Relaxed structures: Hg5Se4Te

In Hg5Se4Te, every Hg atom was replaced by Zn or Pb. Each began in the structure of Hg5Se4Te, and the atoms and the lattice relaxed within its symmetry.

Hg5Se4Te (P3m1), relaxed in PBEsol (VASP):
{"group": "P3m1", "cell": {"a": 4.397, "c": 35.982}, "sites": [["Hg", "1a", 0, 0, 0.0002], ["Hg", "1a", 0, 0, 0.1956], ["Hg", "1a", 0, 0, 0.391], ["Hg", "1a", 0, 0, 0.5868], ["Hg", "1a", 0, 0, 0.7939], ["Hg", "1b", "1/3", "2/3", 0.0979], ["Hg", "1b", "1/3", "2/3", 0.2933], ["Hg", "1b", "1/3", "2/3", 0.4886], ["Hg", "1b", "1/3", "2/3", 0.6962], ["Hg", "1b", "1/3", "2/3", 0.903], ["Se", "1a", 0, 0, 0.0744], ["Se", "1a", 0, 0, 0.2699], ["Se", "1a", 0, 0, 0.4654], ["Se", "1b", "1/3", "2/3", 0.1721], ["Se", "1b", "1/3", "2/3", 0.3676], ["Se", "1b", "1/3", "2/3", 0.5631], ["Se", "1b", "1/3", "2/3", 0.7699], ["Se", "1b", "1/3", "2/3", 0.9766], ["Te", "1a", 0, 0, 0.6654], ["Te", "1a", 0, 0, 0.8722]]}

Pb5Se4Te (P3m1), held on the lattice of Hg5Se4Te, relaxed in PBEsol (VASP):
{"group": "P3m1", "cell": {"a": 4.4, "c": 35.974}, "sites": [["Pb", "1a", 0, 0, 0.1962], ["Pb", "1a", 0, 0, 0.4019], ["Pb", "1a", 0, 0, 0.5706], ["Pb", "1a", 0, 0, 0.7596], ["Pb", "1a", 0, 0, 0.9903], ["Pb", "1b", "1/3", "2/3", 0.0932], ["Pb", "1b", "1/3", "2/3", 0.2992], ["Pb", "1b", "1/3", "2/3", 0.5126], ["Pb", "1b", "1/3", "2/3", 0.7022], ["Pb", "1b", "1/3", "2/3", 0.8883], ["Se", "1a", 0, 0, 0.0657], ["Se", "1a", 0, 0, 0.2716], ["Se", "1a", 0, 0, 0.477], ["Se", "1b", "1/3", "2/3", 0.1686], ["Se", "1b", "1/3", "2/3", 0.3747], ["Se", "1b", "1/3", "2/3", 0.6033], ["Se", "1b", "1/3", "2/3", 0.7942], ["Se", "1b", "1/3", "2/3", 0.964], ["Te", "1a", 0, 0, 0.6597], ["Te", "1a", 0, 0, 0.8499]]}
